Trigonal KYSSe from first principles

KYSSe was built from NaYSSe (R3m) by replacing Na by K.

VASP relaxed the cell in r2SCAN, with PBE PAW potentials (S, K_sv, Se, Y_sv), a 520 eV cutoff, Gaussian smearing of 0.02 eV. That geometry also served for G0W0@r2SCAN (VASP).

Computing times, on virtual CPUs of a shared Intel Xeon server
Method | k-points | One run
r2SCAN (VASP) | 8×8×8 | 2.3 min on 1 CPU
LMBJ (VASP) | 8×8×8 | 2.8 min on 1 CPU
LAK (VASP) | 8×8×8 | 5.9 min on 1 CPU
revPBE0 (VASP) | 5×5×5 | 5.6 min on 8 CPUs
HSE06 (VASP) | 5×5×5 | 5.9 min on 8 CPUs
G0W0@r2SCAN (VASP) | 4×4×4 | 7.5 min on 16 CPUs
evGW0@PBEsol (VASP) | 4×4×4 | 12 min on 16 CPUs
G0W0+BSE (VASP) | 7×7×7 | 37 min on 16 CPUs
One run is the wall time to compute the 4-atom cell from scratch, at fixed geometry with those k-points, plus any analysis of its bands, orbitals and charges, which differs between methods. The time of a method with +BSE in its name includes its semilocal bands and screening, but not the run whose gap it borrows.

The G0W0@r2SCAN gap is rough, as its basis and k-mesh aren't fully converged. The formation energy's elemental references include the S8 molecule. A mobility here is the drift mobility that phonons alone allow, with no impurities, defects or alloy disorder; a Hall mobility can be 0.6 to 2 times that. It is from the Boltzmann equation at the r2SCAN geometry, with bands fitted to a separate HSE06 run and spin–orbit coupling added. The phonons and couplings are PBEsol's, as the program for them takes no meta-GGA. The phonons are adjusted to match the speeds of sound and zone-centre vibrations of r2SCAN (VASP), and PBEsol's permittivity is lowered by a rule tuned to measured ones. In tests with r2SCAN the mobility was 0.7 to 1.2 times the highest measured one for the purest crystals (Si, Ge, GaAs and InP). Across 33 crystals this ratio was typically 1.3, as it was with PBEsol, and between 0.8 and 5 in four cases out of five. A change of under about 10% can be numerical.

The crystal is trigonal (R3m). Its primitive cell in JSON:
{"lattice_angstrom": [[2.0591, 3.5664, 0.0], [-2.0591, 3.5664, 0.0], [0.0, -2.3776, 7.4709]], "species": ["K", "S", "Se", "Y"], "fractional": [[0.9992, 0.9992, 0.9977], [0.2357, 0.2357, 0.707], [0.766, 0.766, 0.2981], [0.5046, 0.5046, 0.5139]]}

Band gap (eV): r2SCAN gives 2.46, G0W0@r2SCAN gives 3.65
Formation energy (eV/atom): r2SCAN gives −2.130
Volume per atom (Å³): r2SCAN gives 27.43
Electron mobility at 300 K (mean over directions), in cm²/(V s): r2SCAN gives 30.3

In r2SCAN the gap is indirect; the valence edge is mainly Se p and S p; the conduction edge is mainly Y d. The self-consistent evGW0@PBEsol in the program VASP gives a band gap of 3.60 eV. The machine-learned potential PET-OMAD-S+D3(BJ) disagrees on the volume per atom, giving 25.30 Å³. Excitons were added by the Bethe-Salpeter equation (G0W0+BSE, in VASP), on r2SCAN bands moved rigidly to the gap of G0W0@r2SCAN. In tests, such excitons' binding energies lay 10 to 90% above those of published calculations. The ions are held still. In a polar crystal their screening weakens the real binding, at times severalfold if it is well under 1 eV. The equation's k-mesh and limited bands can put its refractive index 5% off, or 10% near the absorption edge. Too narrow a borrowed gap puts the excitons too low by as much, and an index too high. In G0W0+BSE, the lowest direct exciton's binding energy is 0.56 eV, the lowest bright exciton's energy is 3.87 eV and the mean refractive index at 589 nm is 2.34. The binding energy counts from the smallest direct gap, and that exciton is dark or weak.

At 0 K, r2SCAN finds no imaginary vibration at the zone centre.